Tetragonal TaVO4 from first principles

TaVO4 was derived from TaNbO4 (P-421m; itself made from NbO2 by substitution) by replacing Nb by V.

Method
The geometry is from PBEsol (VASP, 520 eV cutoff) under symmetry constraints. Single-point runs followed with PBE+U (GPAW; U = 3.25 eV on V 3d). Values from the machine-learned potential PET-OMat-S follow a separate relaxation.

Computing times, on virtual CPUs of a shared server
Method | k-points | One run
PBEsol (VASP) | 7×7×6 | not given
PBE+U (GPAW) | 7×7×6 | 2.7 min on 8 CPUs
PET-OMat-S | n/a | under 1 s on 1 CPU
One run is the wall time to compute the 12-atom cell from scratch, at fixed geometry with those k-points, plus any analysis of its bands, orbitals and charges, which differs between methods.

Bulk TaVO4 was computed with parallel spins. At its relaxed geometry under PBEsol, the lower of two antiparallel starts ends within 15 meV per magnetic atom, so the true order is left open.

Structure
The crystal is tetragonal (P-421m). Its primitive cell in POSCAR format:
TaVO4
1.0
4.6772 0 0
0 4.6772 0
0 0 5.9512
O V Ta
8 2 2
Direct
0.198 0.698 0.6231
0.295 0.205 0.8741
0.802 0.302 0.6231
0.705 0.795 0.8741
0.205 0.705 0.1259
0.302 0.198 0.3769
0.795 0.295 0.1259
0.698 0.802 0.3769
0 0.5 0.883
0.5 0 0.117
0.5 0 0.6379
0 0.5 0.3621

Stability
At 0 K, PET-OMat-S finds no imaginary vibration in a supercell of 48 atoms.

Properties
Property | Method and value
Band gap (eV) | PBEsol gives 0.00, PBE+U gives 2.08
Formation energy (eV/atom) | PBEsol gives −2.703
Spin moment per atom (μB) | PBEsol gives 0.33, PBE+U gives 0.33
Volume per atom (Å³) | PBEsol gives 10.85, PET-OMat-S gives 11.52
Bulk modulus (GPa) | PET-OMat-S gives 209

It has no band gap in PBEsol, and the states at the Fermi level are mainly V d. Local-orbital PBE in the program CP2K has no result, as its relaxation didn't settle in 14 steps.

Experiment
A sample of this composition has been made, with a cell that fits P42/mnm (quoted by Hiroi, 2015).